Relaxed structures: GaAl2P2As

One point defect at a time was put into GaAl2P2As: P-on-As antisite; F interstitial. The perfect cell has 24 atoms. Its lattice was held, and the atoms relaxed.

A neutral P-on-As antisite in GaAl2P2As (P3m1), 24-atom cell, relaxed in PBEsol (Quantum ESPRESSO):
{"group": "P3m1", "cell": {"a": 7.818, "c": 9.573}, "sites": [["Al", "1b", "1/3", "2/3", 0.9973], ["Al", "1c", "2/3", "1/3", 0.6735], ["Al", "3d", 0.1631, 0.3262, 0.6706], ["Al", "3d", 0.3322, 0.1661, 0.0011], ["As", "3d", 0.0005, 0.5003, 0.5826], ["Ga", "1a", 0, 0, 0.3336], ["Ga", "3d", 0.5, 0.0001, 0.3266], ["P", "1a", 0, 0, 0.5827], ["P", "1b", "1/3", "2/3", 0.2454], ["P", "1c", "2/3", "1/3", 0.9221], ["P", "3d", 0.166, 0.332, 0.9187], ["P", "3d", 0.3317, 0.1658, 0.2488]]}

A neutral F interstitial in GaAl2P2As (P3m1), 24-atom cell, relaxed in PBEsol (Quantum ESPRESSO):
25
Lattice="7.8181 0 0 -3.9091 6.7707 0 0 0 9.5729" pbc="T T T"
Al 2.019 3.417 0.038
Al 3.922 0.032 0.06
Al -1.916 3.461 0.06
P 0.061 0.033 2.252
P 3.955 0.026 2.405
P -1.895 3.436 2.405
P 2.037 3.406 2.386
Ga 0.066 2.272 3.067
Ga -1.926 5.694 3.125
Ga 2.034 5.68 3.067
Ga 3.991 2.278 3.187
As 0.107 2.339 5.494
As 1.996 5.611 5.494
As 4.112 2.208 5.631
As -1.901 5.68 5.559
Al 2.042 1.174 6.494
Al 3.972 4.518 6.494
Al 0.048 4.555 6.455
Al 6.189 1.009 6.622
F 7.721 0.124 7.356
P 0.056 4.55 8.829
P 2.043 1.196 8.861
P 5.793 1.237 8.949
P 3.954 4.505 8.861
Al 0.007 0.064 9.353
